Relaxed structures: NbIr

Films of NbIr with (101) faces were cut to different thicknesses. Each has the bulk's composition, and bare surfaces. The in-plane lattice was held at the bulk's, and all atoms relaxed.

The (101) surface of NbIr (P4/mmm), 4.6 Å film, relaxed in r2SCAN (our DFT code):
4
Lattice="4.8111 0 0 0 2.8619 0 0 0 15.2863" pbc="T T F"
Nb 3.471 0 6.401
Ir 1.066 1.431 6.686
Ir 3.471 1.431 8.6
Nb 1.066 0 8.885

The (101) surface of NbIr (P4/mmm), 4.6 Å film, relaxed in PBEsol (VASP):
4
Lattice="4.7861 0 0 0 2.841 0 0 0 15.2863" pbc="T T F"
Nb 3.453 0 6.404
Ir 1.06 1.42 6.684
Ir 3.453 1.42 8.602
Nb 1.06 0 8.882

The (101) surface of NbIr (P4/mmm), 6.9 Å film, relaxed in r2SCAN (our DFT code) (doubtful: the cell's symmetry or starting geometry may have kept it from a lower structure):
6
Lattice="4.8111 0 0 0 2.8619 0 0 0 17.5727" pbc="T T F"
Nb 3.568 0 6.419
Ir 1.154 1.431 6.588
Nb 1.421 0 8.786
Ir 3.826 1.431 8.786
Ir 1.687 1.431 10.985
Nb 4.085 0 11.153

The (101) surface of NbIr (P4/mmm), 6.9 Å film, relaxed in PBEsol (VASP) (doubtful: the cell's symmetry or starting geometry may have kept it from a lower structure):
6
Lattice="4.7861 0 0 0 2.841 0 0 0 17.5727" pbc="T T F"
Nb 3.141 0 6.562
Ir 0.747 1.42 6.585
Nb 1.413 0 8.786
Ir 3.806 1.42 8.786
Nb 4.472 0 11.011
Ir 2.08 1.42 10.988

The (101) surface of NbIr (P4/mmm), 9.1 Å film, relaxed in r2SCAN (our DFT code) (doubtful: the cell's symmetry or starting geometry may have kept it from a lower structure):
8
Lattice="4.8111 0 0 0 2.8619 0 0 0 19.859" pbc="T T F"
Nb 3.252 0 6.509
Ir 0.805 1.431 6.579
Ir 3.75 1.431 8.743
Nb 1.362 0 8.791
Nb 4.596 0 11.068
Ir 2.208 1.431 11.116
Ir 0.341 1.431 13.28
Nb 2.705 0 13.35

The (101) surface of NbIr (P4/mmm), 9.1 Å film, relaxed in PBEsol (VASP) (doubtful: the cell's symmetry or starting geometry may have kept it from a lower structure):
8
Lattice="4.7861 0 0 0 2.841 0 0 0 19.859" pbc="T T F"
Nb 3.194 0 6.538
Ir 0.769 1.42 6.591
Nb 1.355 0 8.79
Ir 3.737 1.42 8.761
Nb 4.572 0 11.069
Ir 2.19 1.42 11.098
Nb 2.733 0 13.321
Ir 0.372 1.42 13.268

The (101) surface of NbIr (P4/mmm), 11.4 Å film, relaxed in r2SCAN (our DFT code):
10
Lattice="4.8111 0 0 0 2.8619 0 0 0 22.1453" pbc="T T F"
Nb 3.762 0 6.381
Ir 1.361 1.431 6.649
Ir 3.717 1.431 8.63
Nb 1.317 0 8.89
Nb 4.537 0 11.073
Ir 2.131 1.431 11.073
Nb 2.945 0 13.255
Ir 0.545 1.431 13.515
Ir 2.901 1.431 15.497
Nb 0.501 0 15.764

The (101) surface of NbIr (P4/mmm), 11.4 Å film, relaxed in PBEsol (VASP):
10
Lattice="4.7861 0 0 0 2.841 0 0 0 22.1453" pbc="T T F"
Nb 3.819 0 6.413
Ir 1.435 1.42 6.657
Ir 3.707 1.42 8.659
Nb 1.319 0 8.894
Nb 4.513 0 11.073
Ir 2.12 1.42 11.073
Nb 2.922 0 13.251
Ir 0.534 1.42 13.486
Ir 2.805 1.42 15.488
Nb 0.421 0 15.732
